Relaxed structures: AgGaS2

In AgGaS2, one Ga atom in 16 was replaced by Al or Pb. All runs used one cell of 64 atoms, in which the atoms and the lattice relaxed.

Al substituting for Ga in AgGaS2 (I-42d), 1 in 16, relaxed in HSE06:
{"group": "I-4", "cell": {"a": 11.537, "c": 20.912}, "sites": [["Ag", "2a", 0, 0, 0], ["Ag", "2b", 0, 0, 0.5], ["Ag", "4f", 0, 0.5, 0], ["Ag", "8g", 0.0003, 0.7497, 0.3752], ["Ag", "8g", 0.0006, 0.7488, 0.8741], ["Ag", "8g", 0.2493, 0.7501, 0.75], ["Al", "2d", 0, 0.5, 0.75], ["Ga", "2c", 0, 0.5, 0.25], ["Ga", "4e", 0, 0, 0.2501], ["Ga", "8g", 0, 0.2497, 0.1251], ["Ga", "8g", 0.0003, 0.75, 0.6249], ["Ga", "8g", 0.2497, 0.7502, 0.9999], ["S", "8g", 0.1024, 0.3753, 0.6884], ["S", "8g", 0.1046, 0.3748, 0.1875], ["S", "8g", 0.1048, 0.8753, 0.6873], ["S", "8g", 0.1048, 0.8751, 0.1877], ["S", "8g", 0.1248, 0.6456, 0.0625], ["S", "8g", 0.1249, 0.1457, 0.5625], ["S", "8g", 0.1253, 0.6452, 0.5625], ["S", "8g", 0.1253, 0.1448, 0.0628]]}

Al substituting for Ga in AgGaS2 (I-42d), 1 in 16, relaxed in PBEsol:
{"group": "I-4", "cell": {"a": 11.301, "c": 20.984}, "sites": [["Ag", "2a", 0, 0, 0], ["Ag", "2b", 0, 0, 0.5], ["Ag", "4f", 0, 0.5, 0.0002], ["Ag", "8g", 0.0005, 0.7487, 0.8741], ["Ag", "8g", 0.0005, 0.7494, 0.3751], ["Ag", "8g", 0.2493, 0.7502, 0.7498], ["Al", "2d", 0, 0.5, 0.75], ["Ga", "2c", 0, 0.5, 0.25], ["Ga", "4e", 0, 0, 0.2502], ["Ga", "8g", 0, 0.2495, 0.1251], ["Ga", "8g", 0.0002, 0.7502, 0.6248], ["Ga", "8g", 0.2497, 0.7503, 0], ["S", "8g", 0.107, 0.375, 0.6883], ["S", "8g", 0.109, 0.3746, 0.1876], ["S", "8g", 0.1093, 0.8754, 0.6872], ["S", "8g", 0.1093, 0.8752, 0.1877], ["S", "8g", 0.1248, 0.6412, 0.0626], ["S", "8g", 0.1251, 0.141, 0.5624], ["S", "8g", 0.1251, 0.6407, 0.5625], ["S", "8g", 0.1254, 0.1403, 0.0628]]}

Al substituting for Ga in AgGaS2 (I-42d), 1 in 16, relaxed in r2SCAN:
{"group": "I-4", "cell": {"a": 11.509, "c": 20.774}, "sites": [["Ag", "2a", 0, 0, 0], ["Ag", "2b", 0, 0, 0.5], ["Ag", "4f", 0, 0.5, 0.0002], ["Ag", "8g", 0.0004, 0.7496, 0.3752], ["Ag", "8g", 0.0006, 0.7488, 0.8741], ["Ag", "8g", 0.2493, 0.7502, 0.75], ["Al", "2d", 0, 0.5, 0.75], ["Ga", "2c", 0, 0.5, 0.25], ["Ga", "4e", 0, 0, 0.2502], ["Ga", "8g", 0.0001, 0.7504, 0.1251], ["Ga", "8g", 0.0002, 0.75, 0.6249], ["Ga", "8g", 0.2497, 0.7503, 0.9999], ["S", "8g", 0.1031, 0.3752, 0.6883], ["S", "8g", 0.1053, 0.3747, 0.1876], ["S", "8g", 0.1055, 0.8753, 0.6872], ["S", "8g", 0.1056, 0.8752, 0.1877], ["S", "8g", 0.1249, 0.645, 0.0626], ["S", "8g", 0.125, 0.1449, 0.5624], ["S", "8g", 0.1252, 0.6444, 0.5625], ["S", "8g", 0.1253, 0.1441, 0.0628]]}

Al substituting for Ga in AgGaS2 (I-42d), 1 in 16, relaxed in r2SCAN+rVV10:
{"group": "I-4", "cell": {"a": 11.466, "c": 20.637}, "sites": [["Ag", "2a", 0, 0, 0], ["Ag", "2b", 0, 0, 0.5], ["Ag", "4f", 0, 0.5, 0.0001], ["Ag", "8g", 0.0004, 0.7495, 0.3752], ["Ag", "8g", 0.0007, 0.7488, 0.8741], ["Ag", "8g", 0.2493, 0.7503, 0.75], ["Al", "2d", 0, 0.5, 0.75], ["Ga", "2c", 0, 0.5, 0.25], ["Ga", "4e", 0, 0, 0.2502], ["Ga", "8g", 0.0001, 0.7505, 0.1251], ["Ga", "8g", 0.0002, 0.7501, 0.6248], ["Ga", "8g", 0.2497, 0.2497, 0.0001], ["S", "8g", 0.1037, 0.375, 0.6883], ["S", "8g", 0.1058, 0.3747, 0.1875], ["S", "8g", 0.1061, 0.8754, 0.6872], ["S", "8g", 0.1062, 0.8752, 0.1877], ["S", "8g", 0.1248, 0.6444, 0.0625], ["S", "8g", 0.125, 0.1443, 0.5624], ["S", "8g", 0.1252, 0.6438, 0.5625], ["S", "8g", 0.1253, 0.1436, 0.0628]]}

Pb substituting for Ga in AgGaS2 (I-42d), 1 in 16, spin-polarized, relaxed in HSE06:
{"group": "I-4", "cell": {"a": 11.572, "c": 21.151}, "sites": [["Ag", "2a", 0, 0, 0], ["Ag", "2b", 0, 0, 0.5], ["Ag", "4f", 0, 0.5, 0.5011], ["Ag", "8g", 0.0027, 0.2515, 0.3732], ["Ag", "8g", 0.0029, 0.2452, 0.8794], ["Ag", "8g", 0.2441, 0.7465, 0.2477], ["Ga", "2c", 0, 0.5, 0.25], ["Ga", "4e", 0, 0, 0.2494], ["Ga", "8g", 0.0001, 0.7487, 0.1239], ["Ga", "8g", 0.0053, 0.242, 0.6221], ["Ga", "8g", 0.2474, 0.7496, 0.5011], ["Pb", "2d", 0, 0.5, 0.75], ["S", "8g", 0.1024, 0.8746, 0.6878], ["S", "8g", 0.1028, 0.3758, 0.1871], ["S", "8g", 0.1033, 0.875, 0.186], ["S", "8g", 0.1217, 0.648, 0.5637], ["S", "8g", 0.1231, 0.1486, 0.0603], ["S", "8g", 0.1233, 0.3594, 0.6785], ["S", "8g", 0.1257, 0.6451, 0.0618], ["S", "8g", 0.129, 0.1382, 0.5602]]}

Pb substituting for Ga in AgGaS2 (I-42d), 1 in 16, spin-polarized, relaxed in PBEsol:
{"group": "I-4", "cell": {"a": 11.334, "c": 21.217}, "sites": [["Ag", "2a", 0, 0, 0], ["Ag", "2b", 0, 0, 0.5], ["Ag", "4f", 0, 0.5, 0.501], ["Ag", "8g", 0.0029, 0.246, 0.8791], ["Ag", "8g", 0.003, 0.2517, 0.3732], ["Ag", "8g", 0.2443, 0.7466, 0.2474], ["Ga", "2c", 0, 0.5, 0.25], ["Ga", "4e", 0, 0, 0.2494], ["Ga", "8g", 0.0003, 0.2514, 0.124], ["Ga", "8g", 0.0054, 0.242, 0.622], ["Ga", "8g", 0.2481, 0.7493, 0.5011], ["Pb", "2d", 0, 0.5, 0.75], ["S", "8g", 0.107, 0.8746, 0.6877], ["S", "8g", 0.1076, 0.376, 0.1873], ["S", "8g", 0.1077, 0.8751, 0.1859], ["S", "8g", 0.1218, 0.6434, 0.5636], ["S", "8g", 0.123, 0.1437, 0.0604], ["S", "8g", 0.1252, 0.6405, 0.0618], ["S", "8g", 0.1284, 0.3581, 0.6783], ["S", "8g", 0.1297, 0.1338, 0.5602]]}

Pb substituting for Ga in AgGaS2 (I-42d), 1 in 16, spin-polarized, relaxed in r2SCAN:
{"group": "I-4", "cell": {"a": 11.539, "c": 21.022}, "sites": [["Ag", "2a", 0, 0, 0], ["Ag", "2b", 0, 0, 0.5], ["Ag", "4f", 0, 0.5, 0.5016], ["Ag", "8g", 0.0027, 0.2448, 0.88], ["Ag", "8g", 0.0035, 0.2513, 0.3725], ["Ag", "8g", 0.2435, 0.7462, 0.2469], ["Ga", "2c", 0, 0.5, 0.25], ["Ga", "4e", 0, 0, 0.2489], ["Ga", "8g", 0, 0.7481, 0.1236], ["Ga", "8g", 0.0064, 0.2418, 0.6222], ["Ga", "8g", 0.2469, 0.7497, 0.5013], ["Pb", "2d", 0, 0.5, 0.75], ["S", "8g", 0.1025, 0.8744, 0.6881], ["S", "8g", 0.1036, 0.3759, 0.1872], ["S", "8g", 0.1038, 0.875, 0.1855], ["S", "8g", 0.1212, 0.6475, 0.5641], ["S", "8g", 0.1229, 0.1485, 0.0598], ["S", "8g", 0.1259, 0.6438, 0.0616], ["S", "8g", 0.1259, 0.3585, 0.6782], ["S", "8g", 0.1296, 0.1367, 0.5602]]}

Pb substituting for Ga in AgGaS2 (I-42d), 1 in 16, spin-polarized, relaxed in r2SCAN+rVV10:
{"group": "I-4", "cell": {"a": 11.493, "c": 20.881}, "sites": [["Ag", "2a", 0, 0, 0], ["Ag", "2b", 0, 0, 0.5], ["Ag", "4f", 0, 0.5, 0.5018], ["Ag", "8g", 0.0027, 0.2448, 0.8803], ["Ag", "8g", 0.004, 0.2512, 0.3719], ["Ag", "8g", 0.243, 0.7461, 0.2462], ["Ga", "2c", 0, 0.5, 0.25], ["Ga", "4e", 0, 0, 0.2486], ["Ga", "8g", 0.0002, 0.2522, 0.1234], ["Ga", "8g", 0.0069, 0.2418, 0.6224], ["Ga", "8g", 0.2466, 0.7499, 0.5014], ["Pb", "2d", 0, 0.5, 0.75], ["S", "8g", 0.1026, 0.8742, 0.6883], ["S", "8g", 0.1041, 0.875, 0.1851], ["S", "8g", 0.1043, 0.3759, 0.1872], ["S", "8g", 0.121, 0.6472, 0.5644], ["S", "8g", 0.1229, 0.1483, 0.0596], ["S", "8g", 0.1259, 0.6429, 0.0615], ["S", "8g", 0.1271, 0.3585, 0.6784], ["S", "8g", 0.1299, 0.1358, 0.5604]]}
